Relaxed structures: NbRuGe

In NbRuGe, every Nb atom was replaced by V, Mo or Ta. Each began in the structure of NbRuGe, and the atoms and the lattice relaxed within its symmetry.

NbRuGe (P-6m2), relaxed in SG4 (VASP):
{"group": "P-6m2", "cell": {"a": 4.249, "c": 2.892}, "sites": [["Ge", "1f", "2/3", "1/3", 0.5], ["Nb", "1a", 0, 0, 0], ["Ru", "1d", "1/3", "2/3", 0.5]]}

NbRuGe (P-6m2), relaxed in SCAN (GPAW):
{"group": "P-6m2", "cell": {"a": 4.247, "c": 2.91}, "sites": [["Ge", "1f", "2/3", "1/3", 0.5], ["Nb", "1a", 0, 0, 0], ["Ru", "1d", "1/3", "2/3", 0.5]]}

NbRuGe (P-6m2), relaxed in HSE12s (our DFT code):
{"group": "P-6m2", "cell": {"a": 4.246, "c": 2.889}, "sites": [["Ge", "1f", "2/3", "1/3", 0.5], ["Nb", "1a", 0, 0, 0], ["Ru", "1d", "1/3", "2/3", 0.5]]}

VRuGe (P-6m2), relaxed in PBEsol (our DFT code):
{"group": "P-6m2", "cell": {"a": 4.15, "c": 2.768}, "sites": [["Ge", "1f", "2/3", "1/3", 0.5], ["Ru", "1d", "1/3", "2/3", 0.5], ["V", "1a", 0, 0, 0]]}

VRuGe (P-6m2), relaxed in LDA (GPAW):
{"group": "P-6m2", "cell": {"a": 4.121, "c": 2.745}, "sites": [["Ge", "1f", "2/3", "1/3", 0.5], ["Ru", "1d", "1/3", "2/3", 0.5], ["V", "1a", 0, 0, 0]]}

VRuGe (P-6m2), relaxed in SCAN (GPAW):
{"group": "P-6m2", "cell": {"a": 4.146, "c": 2.784}, "sites": [["Ge", "1f", "2/3", "1/3", 0.5], ["Ru", "1d", "1/3", "2/3", 0.5], ["V", "1a", 0, 0, 0]]}

VRuGe (P-6m2), relaxed in HSE06 (our DFT code):
{"group": "P-6m2", "cell": {"a": 4.148, "c": 2.763}, "sites": [["Ge", "1f", "2/3", "1/3", 0.5], ["Ru", "1d", "1/3", "2/3", 0.5], ["V", "1a", 0, 0, 0]]}

VRuGe (P-6m2), relaxed in HSE12s (our DFT code):
{"group": "P-6m2", "cell": {"a": 4.137, "c": 2.75}, "sites": [["Ge", "1f", "2/3", "1/3", 0.5], ["Ru", "1d", "1/3", "2/3", 0.5], ["V", "1a", 0, 0, 0]]}

MoRuGe (P-6m2), relaxed in SCAN (GPAW):
{"group": "P-6m2", "cell": {"a": 4.21, "c": 2.8}, "sites": [["Ge", "1f", "2/3", "1/3", 0.5], ["Mo", "1a", 0, 0, 0], ["Ru", "1d", "1/3", "2/3", 0.5]]}

MoRuGe (P-6m2), relaxed in HSE12s (our DFT code):
{"group": "P-6m2", "cell": {"a": 4.199, "c": 2.779}, "sites": [["Ge", "1f", "2/3", "1/3", 0.5], ["Mo", "1a", 0, 0, 0], ["Ru", "1d", "1/3", "2/3", 0.5]]}

TaRuGe (P-6m2), relaxed in SG4 (VASP):
{"group": "P-6m2", "cell": {"a": 4.25, "c": 2.89}, "sites": [["Ge", "1f", "2/3", "1/3", 0.5], ["Ru", "1d", "1/3", "2/3", 0.5], ["Ta", "1a", 0, 0, 0]]}

TaRuGe (P-6m2), relaxed in SCAN (GPAW):
{"group": "P-6m2", "cell": {"a": 4.24, "c": 2.894}, "sites": [["Ge", "1f", "2/3", "1/3", 0.5], ["Ru", "1d", "1/3", "2/3", 0.5], ["Ta", "1a", 0, 0, 0]]}

TaRuGe (P-6m2), relaxed in HSE12s (our DFT code):
{"group": "P-6m2", "cell": {"a": 4.247, "c": 2.888}, "sites": [["Ge", "1f", "2/3", "1/3", 0.5], ["Ru", "1d", "1/3", "2/3", 0.5], ["Ta", "1a", 0, 0, 0]]}

VRuGe (P-6m2), held on the lattice of NbRuGe, relaxed in r2SCAN (our DFT code):
{"group": "P-6m2", "cell": {"a": 4.27, "c": 2.916}, "sites": [["Ge", "1f", "2/3", "1/3", 0.5], ["Ru", "1d", "1/3", "2/3", 0.5], ["V", "1a", 0, 0, 0]]}

VRuGe (P-6m2), held on the lattice of NbRuGe, relaxed in PBEsol (our DFT code):
{"group": "P-6m2", "cell": {"a": 4.25, "c": 2.895}, "sites": [["Ge", "1f", "2/3", "1/3", 0.5], ["Ru", "1d", "1/3", "2/3", 0.5], ["V", "1a", 0, 0, 0]]}

VRuGe (P-6m2), held on the lattice of NbRuGe, relaxed in LDA (GPAW):
{"group": "P-6m2", "cell": {"a": 4.219, "c": 2.872}, "sites": [["Ge", "1f", "2/3", "1/3", 0.5], ["Ru", "1d", "1/3", "2/3", 0.5], ["V", "1a", 0, 0, 0]]}

VRuGe (P-6m2), held on the lattice of NbRuGe, relaxed in SCAN (GPAW):
{"group": "P-6m2", "cell": {"a": 4.247, "c": 2.91}, "sites": [["Ge", "1f", "2/3", "1/3", 0.5], ["Ru", "1d", "1/3", "2/3", 0.5], ["V", "1a", 0, 0, 0]]}

VRuGe (P-6m2), held on the lattice of NbRuGe, relaxed in HSE06 (our DFT code):
{"group": "P-6m2", "cell": {"a": 4.256, "c": 2.894}, "sites": [["Ge", "1f", "2/3", "1/3", 0.5], ["Ru", "1d", "1/3", "2/3", 0.5], ["V", "1a", 0, 0, 0]]}

VRuGe (P-6m2), held on the lattice of NbRuGe, relaxed in HSE12s (our DFT code):
{"group": "P-6m2", "cell": {"a": 4.246, "c": 2.889}, "sites": [["Ge", "1f", "2/3", "1/3", 0.5], ["Ru", "1d", "1/3", "2/3", 0.5], ["V", "1a", 0, 0, 0]]}
